Relaxed structures: La2NBi

In La2NBi, every Bi atom was replaced by P or As. Each began in the structure of La2NBi, and the atoms and the lattice relaxed within its symmetry.

La2NBi (P4/nmm), relaxed in optPBE-vdW (VASP):
{"group": "P4/nmm", "origin": 2, "cell": {"a": 4.852, "c": 9.559}, "sites": [["Bi", "2c", 0.25, 0.25, 0.3018], ["La", "2a", 0.25, 0.75, 0], ["La", "2c", 0.25, 0.25, 0.674], ["N", "2c", 0.25, 0.25, 0.9128]]}

La2NP (P4/nmm), unstable to distortion according to a learned potential, relaxed in PBEsol (VASP):
{"group": "P4/nmm", "origin": 2, "cell": {"a": 4.571, "c": 8.915}, "sites": [["La", "2a", 0.25, 0.75, 0], ["La", "2c", 0.25, 0.25, 0.6512], ["N", "2c", 0.25, 0.25, 0.901], ["P", "2c", 0.25, 0.25, 0.3009]]}

La2NP (P4/nmm), unstable to distortion according to a learned potential, relaxed in optPBE-vdW (VASP):
{"group": "P4/nmm", "origin": 2, "cell": {"a": 4.652, "c": 9.044}, "sites": [["La", "2a", 0.25, 0.75, 0], ["La", "2c", 0.25, 0.25, 0.6521], ["N", "2c", 0.25, 0.25, 0.903], ["P", "2c", 0.25, 0.25, 0.3045]]}

La2NAs (P4/nmm), unstable to distortion according to a learned potential, relaxed in PBEsol (VASP):
{"group": "P4/nmm", "origin": 2, "cell": {"a": 4.614, "c": 9.036}, "sites": [["As", "2c", 0.25, 0.25, 0.2997], ["La", "2a", 0.25, 0.75, 0], ["La", "2c", 0.25, 0.25, 0.6564], ["N", "2c", 0.25, 0.25, 0.9033]]}

La2NAs (P4/nmm), unstable to distortion according to a learned potential, relaxed in optPBE-vdW (VASP):
{"group": "P4/nmm", "origin": 2, "cell": {"a": 4.697, "c": 9.173}, "sites": [["As", "2c", 0.25, 0.25, 0.3029], ["La", "2a", 0.25, 0.75, 0], ["La", "2c", 0.25, 0.25, 0.6574], ["N", "2c", 0.25, 0.25, 0.9052]]}
